Computed properties of LiCu3TiTe4 (P-43m)

The starting structure is a calculated one, made by putting other elements into a structure from the Materials Project or the Crystallography Open Database and relaxing it with the learned potential PET-OMat.

How was it computed?
Our DFT code relaxed the cell in r2SCAN, with our DFT code's soft PAW datasets, plane waves to 500 eV, Gaussian smearing of 0.02 eV. A copy was also relaxed with the hybrid HSE06 (our DFT code) and PBEsol (our DFT code).

Computing times, on virtual CPUs of a shared AMD EPYC server
Method | k-points | One run
r2SCAN (our DFT code) | 4×4×4 | 28 s on 1 CPU
PBEsol (our DFT code) | 4×4×4 | 20 s on 1 CPU
rSCAN (GPAW) | 4×4×4 | not given
HSE06 (our DFT code) | 3×3×3 | 80 s on 1 CPU
HSEsol+SOC (our DFT code) | 3×3×3 | 2.5 min on 8 CPUs
One run is the wall time to compute the 9-atom cell from scratch, at fixed geometry with those k-points, plus any analysis of its bands, orbitals and charges, which differs between methods. Semilocal runs correct the energies, forces and stresses of HSE06 (our DFT code) and HSEsol+SOC (our DFT code) for a coarse k-mesh, and a single run's time leaves them out.

Spin-orbit coupling is left out of the properties listed below, though the crystal holds Te. The HSE06 k-mesh is coarse, which can put its gap about 0.05 eV off.

What does the calculation predict?
Property | r2SCAN | HSE06 | PBEsol
Band gap (eV) | 1.19 | 1.79 | 0.99
Formation energy (eV/atom) | −0.545 | −0.614 | −0.421
Volume per atom (Å³) | 25.06 | 25.50 | 24.10
Mean static permittivity | 9.6 | n/a | 10.6

In r2SCAN the gap is indirect; the valence edge is mainly Te p and Cu d; the conduction edge is mainly Ti d.

What has been measured?
The measured lattice constant a is 5.983 Å at 293 K (Quintero et al., 2022), while r2SCAN gives 6.087 Å. The measured band gap is 1.34 eV (Quintero et al., 2022), while HSE06 gives 1.79 eV.

What is known of its stability?
At 0 K, r2SCAN finds no imaginary vibration at the zone centre.

Where are the atoms?
The crystal is cubic (P-43m). Its primitive cell in POSCAR format:
LiCu3TiTe4
1.0
-4.3041 2.485 3.5143
0 -4.97 3.5143
4.3041 2.485 3.5143
Li Ti Cu Te
1 1 3 4
Direct
0 0 0
0.5 0.5 0.5
0 0.5 0.5
0.5 0 0.5
0.5 0.5 0
0.2538 0.2538 0.2538
0.2538 0.7462 0.7462
0.7462 0.7462 0.2538
0.7462 0.2538 0.7462